Relaxed structures: BiSbTe3

The amount of Pb in a sheet of strained BiSbTe3 was varied, by putting it in place of one Sb atom in cells of 35 and 20 atoms. In each cell the atoms relaxed at a fixed lattice.

A sheet of BiSbTe3, under +3% of biaxial strain in its plane, relaxed in LDA (GPAW):
5
Lattice="4.3906 0 0 -2.1953 3.8024 0 0 0 20.426" pbc="T T F"
Te 2.195 1.267 6.661
Bi 0 2.535 8.337
Te 0 0 10.315
Sb 2.195 1.267 12.179
Te 0 2.535 13.773

Pb substituting for Sb in a sheet of BiSbTe3, under +3% of biaxial strain in its plane, 14.3% Pb, relaxed in LDA (GPAW):
35
Lattice="8.7812 7.6048 0 -10.9765 3.8024 0 0 0 20.426" pbc="T T F"
Te -2.178 1.265 6.647
Te 4.38 5.056 6.647
Te 2.188 8.889 6.647
Te -8.781 5.07 6.667
Te -4.405 5.069 6.653
Te 0.007 5.058 6.653
Te -2.189 8.885 6.653
Bi -4.408 2.527 8.316
Bi 0.007 2.527 8.341
Bi -6.596 6.335 8.341
Bi -2.195 6.337 8.298
Bi 2.21 6.326 8.316
Bi 6.588 6.356 8.316
Bi 0.003 10.15 8.341
Te -6.567 3.785 10.301
Te -2.196 3.819 10.298
Te 2.201 3.827 10.301
Te -4.376 7.597 10.298
Te -0.014 7.596 10.298
Te 4.391 7.605 10.283
Te 8.757 7.597 10.301
Sb -2.214 1.299 12.181
Sb -0.03 5.045 12.183
Sb -4.397 5.108 12.183
Sb 4.427 5.071 12.181
Sb 2.178 8.84 12.181
Sb -2.159 8.858 12.183
Pb -8.781 5.07 12.319
Te -4.42 2.533 13.752
Te -0.204 2.637 13.838
Te -2.195 6.337 13.758
Te 2.212 6.313 13.752
Te 6.599 6.363 13.752
Te -6.396 6.463 13.838
Te 0.014 9.912 13.838

Pb substituting for Sb in a sheet of BiSbTe3, under +3% of biaxial strain in its plane, 25% Pb, spin-polarized, relaxed in LDA (GPAW):
20
Lattice="8.7812 0 0 -4.3906 7.6048 0 0 0 20.426" pbc="T T F"
Te 2.195 1.267 6.642
Te 6.586 1.292 6.65
Te -0.021 5.058 6.65
Te 4.412 5.058 6.65
Bi 0.007 2.531 8.332
Bi 4.384 2.531 8.332
Bi -2.195 6.345 8.332
Bi 2.195 6.337 8.305
Te -2.195 3.802 10.297
Te 2.195 3.821 10.286
Te 0.016 7.595 10.286
Te 4.374 7.595 10.286
Sb 6.586 1.291 12.181
Sb -0.02 5.058 12.181
Sb 4.411 5.058 12.181
Pb 2.195 1.267 12.266
Te -0.134 2.612 13.814
Te 4.524 2.612 13.814
Te -2.195 6.183 13.814
Te 2.195 6.337 13.763
